Relaxed structures: Pd2GeS6

In Pd2GeS6, every Ge atom was replaced by Si or Sn. Each began in the structure of Pd2GeS6, and the atoms and the lattice relaxed within its symmetry.

Pd2SiS6 (C2/m), relaxed in rev-vdW-DF2 (VASP):
{"group": "C2/m", "cell": {"a": 14.781, "b": 3.417, "c": 6.883, "beta": 102.47}, "sites": [["Pd", "4i", 0.1636, 0.5, 0.3296], ["S", "4i", 0.0019, 0.5, 0.7662], ["S", "4i", 0.1581, 0, 0.0866], ["S", "4i", 0.171, 0, 0.574], ["Si", "2a", 0, 0, 0]]}

Pd2SnS6 (C2/m), relaxed in rev-vdW-DF2 (VASP):
{"group": "C2/m", "cell": {"a": 12.19, "b": 3.626, "c": 7.991, "beta": 98.4}, "sites": [["Pd", "4i", 0.1702, 0.5, 0.3339], ["S", "4i", 0.0239, 0.5, 0.7789], ["S", "4i", 0.1439, 0, 0.5228], ["S", "4i", 0.203, 0, 0.1458], ["Sn", "2a", 0, 0, 0]]}

Pd2SnS6 (C2/m), held on the lattice of Pd2GeS6, relaxed in r2SCAN+D3(BJ) (VASP):
{"group": "C2/m", "cell": {"a": 14.76, "b": 3.463, "c": 6.943, "beta": 102.39}, "sites": [["Pd", "4i", 0.1673, 0.5, 0.3381], ["S", "4i", 0.0012, 0.5, 0.2624], ["S", "4i", 0.1698, 0, 0.572], ["S", "4i", 0.1749, 0, 0.1076], ["Sn", "2a", 0, 0, 0]]}

Pd2SnS6 (C2/m), held on the lattice of Pd2GeS6, relaxed in rev-vdW-DF2 (VASP):
{"group": "C2/m", "cell": {"a": 14.64, "b": 3.491, "c": 6.954, "beta": 101.49}, "sites": [["Pd", "4i", 0.1673, 0.5, 0.3384], ["S", "4i", 0.0003, 0.5, 0.7355], ["S", "4i", 0.1682, 0, 0.5722], ["S", "4i", 0.1774, 0, 0.109], ["Sn", "2a", 0, 0, 0]]}
